Relaxed structures: Li3N

In Li3N, every N atom was replaced by P or As. Each began in the structure of Li3N, and the atoms and the lattice relaxed within its symmetry.

Li3N (P6/mmm), relaxed in LDA (Quantum ESPRESSO):
{"group": "P6/mmm", "cell": {"a": 3.543, "c": 3.787}, "sites": [["Li", "1b", 0, 0, 0.5], ["Li", "2c", "1/3", "2/3", 0], ["N", "1a", 0, 0, 0]]}

Li3P (P6/mmm), relaxed in PBE (VASP):
{"group": "P6/mmm", "cell": {"a": 4.374, "c": 4.751}, "sites": [["Li", "1b", 0, 0, 0.5], ["Li", "2c", "1/3", "2/3", 0], ["P", "1a", 0, 0, 0]]}

Li3As (P6/mmm), relaxed in PBE (VASP):
{"group": "P6/mmm", "cell": {"a": 4.516, "c": 4.909}, "sites": [["As", "1a", 0, 0, 0], ["Li", "1b", 0, 0, 0.5], ["Li", "2c", "1/3", "2/3", 0]]}

Li3As (P6/mmm), relaxed in LDA (Quantum ESPRESSO):
{"group": "P6/mmm", "cell": {"a": 4.41, "c": 4.815}, "sites": [["As", "1a", 0, 0, 0], ["Li", "1b", 0, 0, 0.5], ["Li", "2c", "1/3", "2/3", 0]]}
